Relaxed structures: PdNi3Ge2Si2

One point defect at a time was put into PdNi3Ge2Si2: Si vacancy (6-fold site); Pd vacancy. The perfect cell has 32 atoms. Its lattice was held, and the atoms relaxed.

PdNi3Ge2Si2 (Pm), relaxed in PBEsol:
{"group": "Pm", "cell": {"a": 5.34, "b": 3.409, "c": 5.784, "beta": 90.47}, "sites": [["Ge", "1a", 0.6903, 0, 0.0946], ["Ge", "1b", 0.8323, 0.5, 0.5763], ["Ni", "1a", 0.0136, 0, 0.818], ["Ni", "1b", 0.0009, 0.5, 0.19], ["Ni", "1b", 0.4823, 0.5, 0.3057], ["Pd", "1a", 0.4954, 0, 0.6868], ["Si", "1a", 0.1807, 0, 0.4007], ["Si", "1b", 0.3045, 0.5, 0.9279]]}

A neutral Si vacancy (6-fold site) in PdNi3Ge2Si2 (Pm), 32-atom cell, relaxed in PBEsol:
31
Lattice="-5.3168 0 -5.7624 5.3639 0 -5.8062 5.3404 -6.818 -0.0219" pbc="T T T"
Ni 2.616 -1.658 -9.81
Ni 2.727 -5.113 -9.706
Si 1.082 -3.433 -9.34
Si 6.314 -6.813 -9.208
Ge -0.909 -1.759 -8.246
Ge 4.524 -5.113 -8.121
Pd 8.033 -6.723 -7.613
Pd 2.655 -3.391 -7.588
Pd -2.686 -0.018 -7.566
Ni 5.414 -3.295 -6.896
Ni 0.073 -0.114 -6.874
Ni 0.079 -3.403 -6.838
Si 1.61 -5.113 -6.205
Si 1.673 -1.661 -6.222
Ge 3.732 -6.784 -5.261
Ge 8.982 -6.779 -5.292
Ge 3.732 -3.443 -5.261
Ge -1.699 -3.448 -5.249
Ni 5.46 -5.113 -4.768
Ni -0.012 -5.113 -4.651
Ni 0.021 -1.716 -4.688
Ni 5.362 -1.693 -4.71
Ni 2.545 -5.113 -4.028
Ni 2.592 -1.751 -4.025
Si 6.398 -6.794 -3.578
Si 0.95 -3.414 -3.402
Ge 4.476 -5.113 -2.534
Ge -0.932 -1.65 -2.461
Pd 2.669 -3.504 -1.806
Ni 0.055 -0.006 -1.054
Si 1.649 -1.748 -0.437

A neutral Pd vacancy in PdNi3Ge2Si2 (Pm), 32-atom cell, relaxed in PBEsol:
31
Lattice="-5.3168 0 -5.7624 5.3639 0 -5.8062 5.3404 -6.818 -0.0219" pbc="T T T"
Ni 2.605 -5.114 -9.816
Ni 2.617 -1.722 -9.81
Si 0.976 -3.404 -9.272
Si 1.197 0 -9.025
Ge 4.461 -5.099 -8.267
Ge -0.879 -1.719 -8.245
Ge 4.388 -1.625 -8.217
Pd 2.659 -3.346 -7.6
Pd -2.643 0 -7.576
Ni 0.091 -3.436 -6.862
Ni 5.431 -3.382 -6.884
Ni 0.122 0 -6.865
Si 6.988 -5.208 -6.275
Si 1.648 -1.61 -6.253
Si 1.666 -5.09 -6.208
Ge 3.638 0 -5.414
Ge -1.586 -3.44 -5.223
Ge 3.754 -3.378 -5.245
Ge -1.653 0 -5.219
Ni 0.052 -5.238 -4.662
Ni 5.36 -5.134 -4.709
Ni 0.02 -1.684 -4.687
Ni 5.393 -1.58 -4.684
Ni 2.594 -5.096 -4.026
Ni 2.582 -1.704 -4.032
Si 0.952 -3.414 -3.488
Si 0.98 0 -3.438
Ge 4.364 -5.193 -2.433
Pd 2.635 -3.472 -1.815
Ni 0.105 0 -1.079
Si 1.643 -1.728 -0.424
